Eu2PdPtGe6 (Amm2)

Eu2PdPtGe6 was derived from SrPdGe3 (I4mm) by replacing 50% of the Pd by Pt in an ordered pattern, then replacing Sr by Eu.

Method
Our DFT code relaxed the cell in PBEsol, with our DFT code's soft PAW datasets, plane waves to 420 eV, Gaussian smearing of 0.1 eV. A copy was also relaxed with the hybrid HSE06 (our DFT code).

Computing times, on virtual CPUs of a shared AMD EPYC server
Method | k-points | One run
PBEsol (our DFT code) | 6×6×5 | 3 min on 1 CPU
r2SCAN (our DFT code) | 6×6×5 | 1.7 min on 2 CPUs
TASK (VASP) | 6×6×5 | not given
HSE06 (our DFT code) | 6×6×5 | 2 min on 16 CPUs
One run is the wall time to compute the 10-atom cell from scratch, at fixed geometry with those k-points, plus any analysis of its bands, orbitals and charges, which differs between methods.

PBEsol: Without U the 4f levels lie too near the Fermi level. HSE06: An open 4f shell can settle in one of several states, which need not be the lowest. HSE06 tends to make a metal's bands too wide and its moments too large, so a GGA is often nearer to measurement. Bulk Eu2PdPtGe6 was computed with parallel spins. At its relaxed geometry under PBEsol, the lower of two antiparallel starts ends within 15 meV per magnetic atom, so the true order is left open.

Structure
data_Eu2PdPtGe6
_symmetry_space_group_name_H-M 'Amm2'
_symmetry_Int_Tables_number 38
_cell_length_a 6.27
_cell_length_b 6.281
_cell_length_c 9.957
_cell_angle_alpha 90
_cell_angle_beta 90
_cell_angle_gamma 90
loop_
_atom_site_label
_atom_site_fract_x
_atom_site_fract_y
_atom_site_fract_z
Ge1 0 0 0.4025
Ge2 0.5 0 0.9026
Ge3 0.2492 0.2502 0.2553
Eu1 0 0 0.9965
Eu2 0.5 0 0.4952
Pt1 0.5 0 0.146
Pd1 0 0 0.6454

Properties
Method | Formation energy (eV/atom) | Spin moment per atom (μB) | Volume per atom (Å³) | Bulk modulus (GPa)
PBEsol | −0.695 | 1.35 | 19.60 | 93
HSE06 | −0.660 | 1.39 | 20.27 | n/a

It has no band gap in PBEsol, and the states at the Fermi level are mainly Eu f and Ge p. It has none in HSE06 either.

Stability
At 0 K, PBEsol finds no imaginary vibration at the zone centre.